Crystal record: Sr2PdGa3 (P-6m2)

The starting structure is a calculated one, made by putting other elements into a structure from the Materials Project or the Crystallography Open Database and relaxing it with the learned potential PET-OMat.

Method
VASP relaxed the cell in r2SCAN, with PBE PAW potentials (Ga_d, Sr_sv, Pd), a 450 eV cutoff, Gaussian smearing of 0.1 eV. That geometry also served for the hybrid HSE06 (VASP). A copy was also relaxed with PBEsol (GPAW) and the machine-learned potential PET-MAD-S 1.6.

Computing times, on virtual CPUs of a shared Intel Xeon server
Method | k-points | One run
r2SCAN (VASP) | 10×10×4 | not given
r2SCAN (GPAW) | 10×10×4 | 1.7 min on 8 CPUs
PBEsol (GPAW) | 10×10×4 | 2.2 min on 2 CPUs
r2SCAN-L (VASP) | 10×10×4 | not given
HSE06 (VASP) | 10×10×4 | not given
PET-MAD-S 1.6 | n/a | under 1 s on 1 CPU
One run is the wall time to compute the 6-atom cell from scratch, at fixed geometry with those k-points, plus any analysis of its bands, orbitals and charges, which differs between methods. HSE06 (VASP) takes its exact exchange from every second k-point along each axis.

HSE06 tends to make a metal's bands too wide and its moments too large, so a GGA is often nearer to measurement. The density of states is a broadened average over interpolated bands, and can be 20% or more from the value at the Fermi level itself.

Properties
Property | r2SCAN | HSE06 | PBEsol | PET-MAD-S 1.6
Formation energy (eV/atom) | −0.639 | n/a | −0.561 | −0.677
Volume per atom (Å³) | 25.26 | n/a | 24.53 | 25.08
Bulk modulus (GPa) | n/a | n/a | 50 | 52
Density of states at E_F (states/eV per atom) | 0.61 | 0.49 | 0.62 | n/a
Shear modulus (GPa) | n/a | n/a | 25 | 29
Debye temperature from elasticity (K) | n/a | n/a | 245 | 262
Highest phonon at Γ (cm⁻¹) | n/a | n/a | 219 | 219

It has no band gap in r2SCAN. It has none in HSE06 either.

Stability
At 0 K, PBEsol finds no imaginary vibration at the zone centre.

Structure
The crystal is hexagonal (P-6m2). Its primitive cell in extended XYZ format, in Å:
6
Lattice="4.3271 0 0 -2.1635 3.7474 0 0 0 9.347" pbc="T T T"
Ga 0 2.498 4.673
Ga 2.164 1.249 0
Ga 2.164 1.249 4.673
Sr 0 0 2.274
Sr 0 0 7.073
Pd 0 2.498 0